Relaxed structures: MnFeAl2

In MnFeAl2, every Fe atom was replaced by Co or W. Each began in the structure of MnFeAl2, and the atoms and the lattice relaxed within its symmetry.

MnFeAl2 (P4/mmm), spin-polarized, unstable to distortion according to a learned potential, relaxed in PBE (GPAW):
{"group": "P4/mmm", "cell": {"a": 4.062, "c": 3.019}, "sites": [["Al", "2f", 0, 0.5, 0], ["Fe", "1d", 0.5, 0.5, 0.5], ["Mn", "1b", 0, 0, 0.5]]}

MnCoAl2 (P4/mmm), spin-polarized, relaxed in PBE (GPAW):
{"group": "P4/mmm", "cell": {"a": 4.124, "c": 2.872}, "sites": [["Al", "2f", 0, 0.5, 0], ["Co", "1d", 0.5, 0.5, 0.5], ["Mn", "1b", 0, 0, 0.5]]}

MnWAl2 (P4/mmm), held on the lattice of MnFeAl2, spin-polarized, relaxed in PBE (GPAW):
{"group": "P4/mmm", "cell": {"a": 4.064, "c": 3.017}, "sites": [["Al", "2f", 0, 0.5, 0], ["Mn", "1b", 0, 0, 0.5], ["W", "1d", 0.5, 0.5, 0.5]]}
